Trigonal SnGeSi3 from first principles

The starting structure is that of Si (Fd-3m), with 1/5 of the Si replaced by Sn and 1/5 of the Si replaced by Ge in one ordered arrangement.

PBEsol: plane-wave DFT (VASP), gave the structure
MACE-MPA-0: machine-learned potential, relaxed for itself

Computing times, on virtual CPUs of a shared server
Method | k-points | One run
PBEsol (VASP) | 9×9×9 | 2.6 min on 4 CPUs
SCAN (VASP) | 9×9×9 | 12 min on 12 CPUs
MACE-MPA-0 | n/a | under 1 s on 1 CPU
One run is the wall time to compute the 10-atom cell from scratch, at fixed geometry with those k-points, plus any analysis of its bands, orbitals and charges, which differs between methods.

The density of states is a broadened average over interpolated bands, and can be 20% or more from the value at the Fermi level itself.

The crystal is trigonal (R3m). Its primitive cell in extended XYZ format, in Å:
10
Lattice="2.014 -3.4884 0 2.014 3.4884 0 -2.014 -1.1628 16.4935" pbc="T T T"
Si 0 0 2.396
Si 2.014 -1.163 1.697
Si 2.014 1.163 5.562
Si 2.014 -1.163 9.139
Si 2.014 -1.163 11.465
Si 0 -2.326 15.837
Ge 0 0 4.807
Ge 0 0 15.088
Sn 2.014 1.163 8.15
Sn 0 0 12.449

Formation energy (eV/atom): PBEsol gives 0.101, MACE-MPA-0 gives 0.107
Volume per atom (Å³): PBEsol gives 23.18, MACE-MPA-0 gives 23.76
Bulk modulus (GPa): MACE-MPA-0 gives 73
Density of states at E_F (states/eV per atom): PBEsol gives 0.08

It has no band gap in PBEsol, and the states at the Fermi level are mainly Si p and Sn p.

At 0 K, MACE-MPA-0 finds no imaginary vibration in a supercell of 40 atoms. In PBEsol it is unstable against its elements.